Relaxed structures: MgCd2Zn5O8

One point defect at a time was put into MgCd2Zn5O8: Zn vacancy (site 3 of 5); Mg-on-Zn antisite (site 5 of 5); Zn-on-Cd antisite (site 2 of 2). The perfect cell has 48 atoms. Its lattice was held, and the atoms relaxed.

A neutral Zn vacancy (site 3 of 5) in MgCd2Zn5O8 (P3m1), 48-atom cell, spin-polarized, relaxed in PBEsol:
{"group": "P31m", "cell": {"a": 5.717, "c": 21.647}, "sites": [["Cd", "1a", 0, 0, 0.4857], ["Cd", "2b", "1/3", "2/3", 0.4962], ["Cd", "3c", 0, 0.324, 0.6379], ["Mg", "1a", 0, 0, 0.0031], ["Mg", "2b", "1/3", "2/3", 0.0018], ["O", "1a", 0, 0, 0.0948], ["O", "1a", 0, 0, 0.3431], ["O", "1a", 0, 0, 0.5874], ["O", "1a", 0, 0, 0.8577], ["O", "2b", "1/3", "2/3", 0.0924], ["O", "2b", "1/3", "2/3", 0.3322], ["O", "2b", "1/3", "2/3", 0.5954], ["O", "2b", "1/3", "2/3", 0.8574], ["O", "3c", 0, 0.3323, 0.9755], ["O", "3c", 0, 0.3326, 0.7393], ["O", "3c", 0, 0.3459, 0.4489], ["O", "3c", 0, 0.3851, 0.2106], ["Zn", "1a", 0, 0, 0.7674], ["Zn", "2b", "1/3", "2/3", 0.2411], ["Zn", "2b", "1/3", "2/3", 0.7667], ["Zn", "3c", 0, 0.3307, 0.358], ["Zn", "3c", 0, 0.3332, 0.8854], ["Zn", "3c", 0, 0.3335, 0.1231]]}

A neutral Mg-on-Zn antisite (site 5 of 5) in MgCd2Zn5O8 (P3m1), 48-atom cell, relaxed in PBEsol:
{"group": "P31m", "cell": {"a": 5.717, "c": 21.647}, "sites": [["Cd", "1a", 0, 0, 0.4938], ["Cd", "2b", "1/3", "2/3", 0.4927], ["Cd", "3c", 0, 0.335, 0.6384], ["Mg", "1a", 0, 0, 0.0023], ["Mg", "1a", 0, 0, 0.7675], ["Mg", "2b", "1/3", "2/3", 0.0025], ["O", "1a", 0, 0, 0.0937], ["O", "1a", 0, 0, 0.3308], ["O", "1a", 0, 0, 0.5937], ["O", "1a", 0, 0, 0.8584], ["O", "2b", "1/3", "2/3", 0.0938], ["O", "2b", "1/3", "2/3", 0.331], ["O", "2b", "1/3", "2/3", 0.5927], ["O", "2b", "1/3", "2/3", 0.8583], ["O", "3c", 0, 0.3322, 0.4481], ["O", "3c", 0, 0.3333, 0.7401], ["O", "3c", 0, 0.3334, 0.2128], ["O", "3c", 0, 0.3336, 0.9765], ["Zn", "1a", 0, 0, 0.2398], ["Zn", "2b", "1/3", "2/3", 0.24], ["Zn", "2b", "1/3", "2/3", 0.767], ["Zn", "3c", 0, 0.3329, 0.8859], ["Zn", "3c", 0, 0.333, 0.3584], ["Zn", "3c", 0, 0.3333, 0.1218]]}

A neutral Zn-on-Cd antisite (site 2 of 2) in MgCd2Zn5O8 (P3m1), 48-atom cell, relaxed in PBEsol:
{"group": "P31m", "cell": {"a": 5.717, "c": 21.647}, "sites": [["Cd", "2b", "1/3", "2/3", 0.494], ["Cd", "3c", 0, 0.3176, 0.6345], ["Mg", "1a", 0, 0, 0.0023], ["Mg", "2b", "1/3", "2/3", 0.0025], ["O", "1a", 0, 0, 0.0944], ["O", "1a", 0, 0, 0.3328], ["O", "1a", 0, 0, 0.5791], ["O", "1a", 0, 0, 0.8573], ["O", "2b", "1/3", "2/3", 0.0943], ["O", "2b", "1/3", "2/3", 0.3349], ["O", "2b", "1/3", "2/3", 0.5942], ["O", "2b", "1/3", "2/3", 0.8559], ["O", "3c", 0, 0.3129, 0.4529], ["O", "3c", 0, 0.3315, 0.7369], ["O", "3c", 0, 0.3337, 0.9756], ["O", "3c", 0, 0.3343, 0.2147], ["Zn", "1a", 0, 0, 0.2418], ["Zn", "1a", 0, 0, 0.4873], ["Zn", "1a", 0, 0, 0.7661], ["Zn", "2b", "1/3", "2/3", 0.2432], ["Zn", "2b", "1/3", "2/3", 0.7642], ["Zn", "3c", 0, 0.3307, 0.3623], ["Zn", "3c", 0, 0.3337, 0.1233], ["Zn", "3c", 0, 0.3344, 0.8845]]}
